Relaxed structures: MoSeS

In MoSeS, one S atom in 12 (site 2 of 2) was replaced by N, As or Sb. All runs used one cell of 36 atoms, in which the atoms and the lattice relaxed.

N substituting for S (site 2 of 2) in MoSeS (P-3m1), 1 in 12, spin-polarized, relaxed in r2SCAN+D3(BJ) (VASP):
{"group": "P31m", "cell": {"a": 5.585, "c": 25.256}, "sites": [["Mo", "1a", 0, 0, 0.1199], ["Mo", "1a", 0, 0, 0.6301], ["Mo", "2b", "1/3", "2/3", 0.1198], ["Mo", "2b", "1/3", "2/3", 0.6299], ["Mo", "3c", 0, 0.3145, 0.8826], ["Mo", "3c", 0, 0.3333, 0.3703], ["N", "1a", 0, 0, 0.9217], ["S", "1a", 0, 0, 0.816], ["S", "2b", "1/3", "2/3", 0.8238], ["S", "2b", "1/3", "2/3", 0.9429], ["S", "3c", 0, 0.3328, 0.059], ["S", "3c", 0, 0.3335, 0.1806], ["Se", "1a", 0, 0, 0.3036], ["Se", "1a", 0, 0, 0.437], ["Se", "2b", "1/3", "2/3", 0.3036], ["Se", "2b", "1/3", "2/3", 0.437], ["Se", "3c", 0, 0.333, 0.5633], ["Se", "3c", 0, 0.3341, 0.6967]]}

N substituting for S (site 2 of 2) in MoSeS (P-3m1), 1 in 12, spin-polarized, relaxed in rev-vdW-DF2 (VASP):
{"group": "P31m", "cell": {"a": 5.585, "c": 25.279}, "sites": [["Mo", "1a", 0, 0, 0.1199], ["Mo", "1a", 0, 0, 0.6303], ["Mo", "2b", "1/3", "2/3", 0.1197], ["Mo", "2b", "1/3", "2/3", 0.63], ["Mo", "3c", 0, 0.315, 0.8828], ["Mo", "3c", 0, 0.3333, 0.3701], ["N", "1a", 0, 0, 0.922], ["S", "1a", 0, 0, 0.8157], ["S", "2b", "1/3", "2/3", 0.8234], ["S", "2b", "1/3", "2/3", 0.9435], ["S", "3c", 0, 0.3327, 0.0584], ["S", "3c", 0, 0.3335, 0.1811], ["Se", "1a", 0, 0, 0.3027], ["Se", "1a", 0, 0, 0.4376], ["Se", "2b", "1/3", "2/3", 0.3027], ["Se", "2b", "1/3", "2/3", 0.4376], ["Se", "3c", 0, 0.333, 0.5626], ["Se", "3c", 0, 0.3341, 0.6976]]}

As substituting for S (site 2 of 2) in MoSeS (P-3m1), 1 in 12, relaxed in r2SCAN+D3(BJ) (VASP):
{"group": "P31m", "cell": {"a": 5.623, "c": 25.128}, "sites": [["As", "1a", 0, 0, 0.9457], ["Mo", "1a", 0, 0, 0.1194], ["Mo", "1a", 0, 0, 0.6309], ["Mo", "2b", "1/3", "2/3", 0.1192], ["Mo", "2b", "1/3", "2/3", 0.6309], ["Mo", "3c", 0, 0.3333, 0.3706], ["Mo", "3c", 0, 0.3366, 0.8783], ["S", "1a", 0, 0, 0.8195], ["S", "2b", "1/3", "2/3", 0.8176], ["S", "2b", "1/3", "2/3", 0.939], ["S", "3c", 0, 0.3323, 0.0584], ["S", "3c", 0, 0.3337, 0.1801], ["Se", "1a", 0, 0, 0.3039], ["Se", "1a", 0, 0, 0.4374], ["Se", "2b", "1/3", "2/3", 0.3039], ["Se", "2b", "1/3", "2/3", 0.4374], ["Se", "3c", 0, 0.3332, 0.6975], ["Se", "3c", 0, 0.3334, 0.5642]]}

As substituting for S (site 2 of 2) in MoSeS (P-3m1), 1 in 12, relaxed in rev-vdW-DF2 (VASP):
{"group": "P31m", "cell": {"a": 5.621, "c": 25.146}, "sites": [["As", "1a", 0, 0, 0.9468], ["Mo", "1a", 0, 0, 0.1191], ["Mo", "1a", 0, 0, 0.6312], ["Mo", "2b", "1/3", "2/3", 0.1188], ["Mo", "2b", "1/3", "2/3", 0.6313], ["Mo", "3c", 0, 0.3333, 0.3705], ["Mo", "3c", 0, 0.3368, 0.8784], ["S", "1a", 0, 0, 0.8191], ["S", "2b", "1/3", "2/3", 0.8171], ["S", "2b", "1/3", "2/3", 0.9396], ["S", "3c", 0, 0.3321, 0.0575], ["S", "3c", 0, 0.3338, 0.1803], ["Se", "1a", 0, 0, 0.303], ["Se", "1a", 0, 0, 0.438], ["Se", "2b", "1/3", "2/3", 0.303], ["Se", "2b", "1/3", "2/3", 0.438], ["Se", "3c", 0, 0.3332, 0.6987], ["Se", "3c", 0, 0.3334, 0.5637]]}

Sb substituting for S (site 2 of 2) in MoSeS (P-3m1), 1 in 12, relaxed in r2SCAN+D3(BJ) (VASP) (doubtful: two programs disagree under rev-vdW-DF2):
{"group": "P31m", "cell": {"a": 5.63, "c": 25.426}, "sites": [["Mo", "1a", 0, 0, 0.1232], ["Mo", "1a", 0, 0, 0.6295], ["Mo", "2b", "1/3", "2/3", 0.1234], ["Mo", "2b", "1/3", "2/3", 0.6296], ["Mo", "3c", 0, 0.3333, 0.3719], ["Mo", "3c", 0, 0.3411, 0.8729], ["S", "1a", 0, 0, 0.8169], ["S", "2b", "1/3", "2/3", 0.8128], ["S", "2b", "1/3", "2/3", 0.9334], ["S", "3c", 0, 0.3332, 0.1834], ["S", "3c", 0, 0.3336, 0.0632], ["Sb", "1a", 0, 0, 0.9502], ["Se", "1a", 0, 0, 0.306], ["Se", "1a", 0, 0, 0.4378], ["Se", "2b", "1/3", "2/3", 0.306], ["Se", "2b", "1/3", "2/3", 0.4378], ["Se", "3c", 0, 0.333, 0.6953], ["Se", "3c", 0, 0.3335, 0.5636]]}

Sb substituting for S (site 2 of 2) in MoSeS (P-3m1), 1 in 12, relaxed in rev-vdW-DF2 (VASP) (doubtful: two programs disagree under rev-vdW-DF2):
{"group": "P31m", "cell": {"a": 5.627, "c": 25.469}, "sites": [["Mo", "1a", 0, 0, 0.1233], ["Mo", "1a", 0, 0, 0.6295], ["Mo", "2b", "1/3", "2/3", 0.1236], ["Mo", "2b", "1/3", "2/3", 0.6296], ["Mo", "3c", 0, 0.3333, 0.3718], ["Mo", "3c", 0, 0.3404, 0.8726], ["S", "1a", 0, 0, 0.8159], ["S", "2b", "1/3", "2/3", 0.8122], ["S", "2b", "1/3", "2/3", 0.9336], ["S", "3c", 0, 0.3332, 0.1841], ["S", "3c", 0, 0.3336, 0.0629], ["Sb", "1a", 0, 0, 0.9513], ["Se", "1a", 0, 0, 0.3052], ["Se", "1a", 0, 0, 0.4385], ["Se", "2b", "1/3", "2/3", 0.3052], ["Se", "2b", "1/3", "2/3", 0.4385], ["Se", "3c", 0, 0.3329, 0.6961], ["Se", "3c", 0, 0.3335, 0.5629]]}
